Triclinic As5P3 from first principles

As5P3 was built from P (Cmce) by replacing 62.5% of the P by As in an ordered pattern.

The geometry is from r2SCAN+D3(BJ) (our DFT code, 500 eV cutoff). Single-point runs followed with the hybrid HSE06+D3(BJ) (VASP). Values from rVV10 (our DFT code) follow a separate relaxation.

Computing times, on virtual CPUs of a shared AMD EPYC server
Method | k-points | One run
r2SCAN+D3(BJ) (our DFT code) | 7×7×7 | 2.9 min on 2 CPUs
r2SCAN+D3(BJ) (VASP) | 7×7×7 | not given
rVV10 (our DFT code) | 7×7×7 | 3.2 min on 1 CPU
r2SCAN+rVV10 (VASP) | 7×7×7 | not given
HSE06+D3(BJ) (VASP) | 6×6×6 | not given
One run is the wall time to compute the 8-atom cell from scratch, at fixed geometry with those k-points, plus any analysis of its bands, orbitals and charges, which differs between methods. HSE06+D3(BJ) (VASP) takes its exact exchange from every second k-point along each axis.

The formation energy's elemental references include orthorhombic P.

data_As5P3
_symmetry_space_group_name_H-M 'P1'
_symmetry_Int_Tables_number 1
_cell_length_a 5.74
_cell_length_b 5.763
_cell_length_c 5.763
_cell_angle_alpha 104.7
_cell_angle_beta 101.25
_cell_angle_gamma 100.38
loop_
_atom_site_label
_atom_site_fract_x
_atom_site_fract_y
_atom_site_fract_z
As1 0.2114 0.5919 0.0252
As2 0.2123 0.0807 0.5143
P1 0.7972 0.4116 0.9844
P2 0.7981 0.9144 0.487
As3 0.7803 0.4878 0.402
As4 0.7856 0.9868 0.906
As5 0.2168 0.5199 0.5886
P3 0.1983 0.0069 0.0925

Property | r2SCAN+D3(BJ) | HSE06+D3(BJ) | rVV10
Band gap (eV) | 0.07 | 0.34 | 0.00
Formation energy (eV/atom) | 0.036 | n/a | 0.051
Volume per atom (Å³) | 21.94 | n/a | 23.11
Bulk modulus (GPa) | 33 | n/a | 32

The r2SCAN+D3(BJ) gap is so narrow that the bands may be crossed or inverted. VdW-DF2 in the program VASP disagrees on the volume per atom, giving 26.08 Å³. Local-orbital LDA in the program CP2K disagrees on the volume per atom, giving 19.77 Å³.

At 0 K, rVV10 finds no imaginary vibration at the zone centre. In r2SCAN+D3(BJ) it is unstable against its elements.